Relaxed structures: Sc2Hf3N4

Films of Sc2Hf3N4 with (10-10) faces were cut to different thicknesses. Each has the bulk's composition, and bare surfaces. Indices refer to the conventional cell of the ordered crystal (P-3m1). The in-plane lattice was held at the bulk's, and all atoms relaxed.

The (10-10) surface of Sc2Hf3N4 (P-3m1), 5.5 Å film, relaxed in r2SCAN:
18
Lattice="3.1999 0 0 0 12.9586 0 0 0 17.5924" pbc="T T F"
Hf 0 5.173 6.629
N 0 1.164 6.711
Sc 0 10.293 6.76
Hf 1.6 0.129 7.341
N 1.6 4.094 7.328
N 1.6 9.127 7.533
Sc 0 2.568 8.176
Hf 0 7.741 8.308
N 0 11.623 8.407
N 1.6 1.336 9.186
Hf 1.6 5.218 9.284
Sc 1.6 10.391 9.416
N 0 3.831 10.059
N 0 8.865 10.264
Hf 0 12.83 10.251
Sc 1.6 2.666 10.833
N 1.6 11.795 10.881
Hf 1.6 7.786 10.964

The (10-10) surface of Sc2Hf3N4 (P-3m1), 5.5 Å film, relaxed in PBEsol:
18
Lattice="3.1813 0 0 0 12.8598 0 0 0 17.5924" pbc="T T F"
Hf 0 5.143 6.642
N 0 1.164 6.712
Sc 0 10.221 6.77
N 1.591 4.057 7.34
Hf 1.591 0.133 7.372
N 1.591 9.055 7.524
Sc 0 2.564 8.184
Hf 0 7.694 8.303
N 0 11.537 8.404
N 1.591 1.323 9.189
Hf 1.591 5.166 9.289
Sc 1.591 10.296 9.408
N 0 3.805 10.068
Hf 0 12.727 10.22
N 0 8.802 10.252
Sc 1.591 2.639 10.823
N 1.591 11.696 10.881
Hf 1.591 7.717 10.95

The (10-10) surface of Sc2Hf3N4 (P-3m1), 8.3 Å film, relaxed in r2SCAN:
27
Lattice="3.1999 0 0 0 12.9586 0 0 0 20.3479" pbc="T T F"
Hf 0 5.103 6.63
N 0 1.217 6.739
Sc 0 10.351 6.68
Hf 1.6 0.138 7.295
N 1.6 4.047 7.357
N 1.6 9.142 7.466
Sc 0 2.567 8.258
Hf 0 7.764 8.26
N 0 11.635 8.379
N 1.6 1.264 9.234
Hf 1.6 5.23 9.299
Sc 1.6 10.353 9.299
Hf 0 0 10.174
N 0 3.96 10.185
N 0 8.998 10.162
Sc 1.6 2.605 11.049
Hf 1.6 7.728 11.049
N 1.6 11.695 11.114
N 0 1.323 11.969
Hf 0 5.194 12.088
Sc 0 10.392 12.09
N 1.6 3.817 12.882
N 1.6 8.912 12.991
Hf 1.6 12.821 13.053
N 0 11.742 13.609
Sc 0 2.607 13.668
Hf 0 7.856 13.718

The (10-10) surface of Sc2Hf3N4 (P-3m1), 8.3 Å film, relaxed in PBEsol:
27
Lattice="3.1813 0 0 0 12.8598 0 0 0 20.3479" pbc="T T F"
N 0 1.23 6.748
Hf 0 5.073 6.653
Sc 0 10.277 6.697
Hf 1.591 0.156 7.342
N 1.591 4.019 7.376
N 1.591 9.066 7.457
Sc 0 2.561 8.288
Hf 0 7.729 8.262
N 0 11.549 8.367
N 1.591 1.264 9.237
Hf 1.591 5.177 9.308
Sc 1.591 10.284 9.299
N 0 8.918 10.148
Hf 0 0 10.174
N 0 3.941 10.2
Sc 1.591 2.576 11.049
Hf 1.591 7.683 11.04
N 1.591 11.596 11.111
N 0 1.311 11.981
Hf 0 5.131 12.086
Sc 0 10.299 12.06
N 1.591 3.794 12.891
N 1.591 8.841 12.972
Hf 1.591 12.704 13.005
N 0 11.63 13.6
Sc 0 2.583 13.651
Hf 0 7.787 13.695

The (10-10) surface of Sc2Hf3N4 (P-3m1), 11.0 Å film, relaxed in r2SCAN:
36
Lattice="3.1999 0 0 0 12.9586 0 0 0 23.1034" pbc="T T F"
Hf 0 5.104 6.625
N 0 1.228 6.732
Sc 0 10.354 6.671
Hf 1.6 0.15 7.274
N 1.6 4.039 7.349
N 1.6 9.151 7.454
Sc 0 2.583 8.263
Hf 0 7.782 8.276
N 0 11.646 8.375
N 1.6 1.257 9.245
Hf 1.6 5.232 9.28
Sc 1.6 10.351 9.29
Hf 0 12.945 10.136
N 0 3.909 10.165
N 0 9.029 10.167
Sc 1.6 2.648 11.072
Hf 1.6 7.738 11.065
N 1.6 11.705 11.101
N 0 1.253 12.002
Hf 0 5.22 12.038
Sc 0 10.31 12.031
N 1.6 3.93 12.936
N 1.6 9.049 12.939
Hf 1.6 0.013 12.967
Sc 0 2.607 13.813
Hf 0 7.727 13.823
N 0 11.702 13.859
N 1.6 1.313 14.728
Hf 1.6 5.176 14.827
Sc 1.6 10.376 14.84
N 0 3.808 15.649
N 0 8.92 15.755
Hf 0 12.809 15.829
Sc 1.6 2.605 16.432
N 1.6 11.731 16.371
Hf 1.6 7.854 16.479

The (10-10) surface of Sc2Hf3N4 (P-3m1), 11.0 Å film, relaxed in PBEsol:
36
Lattice="3.1813 0 0 0 12.8598 0 0 0 23.1034" pbc="T T F"
N 0 1.242 6.749
Hf 0 5.078 6.653
Sc 0 10.283 6.698
Hf 1.591 0.169 7.328
N 1.591 4.014 7.378
N 1.591 9.077 7.455
Sc 0 2.581 8.297
Hf 0 7.749 8.285
N 0 11.559 8.371
N 1.591 1.258 9.251
Hf 1.591 5.176 9.295
Sc 1.591 10.288 9.301
N 0 3.9 10.183
N 0 8.945 10.164
Hf 0 12.855 10.155
Sc 1.591 2.619 11.081
Hf 1.591 7.704 11.058
N 1.591 11.604 11.101
N 0 1.255 12.002
Hf 0 5.156 12.045
Sc 0 10.241 12.022
Hf 1.591 0.005 12.949
N 1.591 3.915 12.939
N 1.591 8.96 12.92
Sc 0 2.572 13.803
Hf 0 7.683 13.808
N 0 11.602 13.852
N 1.591 1.301 14.732
Hf 1.591 5.111 14.818
Sc 1.591 10.279 14.806
N 0 3.783 15.648
N 0 8.846 15.725
Hf 0 12.691 15.775
Sc 1.591 2.577 16.405
N 1.591 11.617 16.354
Hf 1.591 7.782 16.451
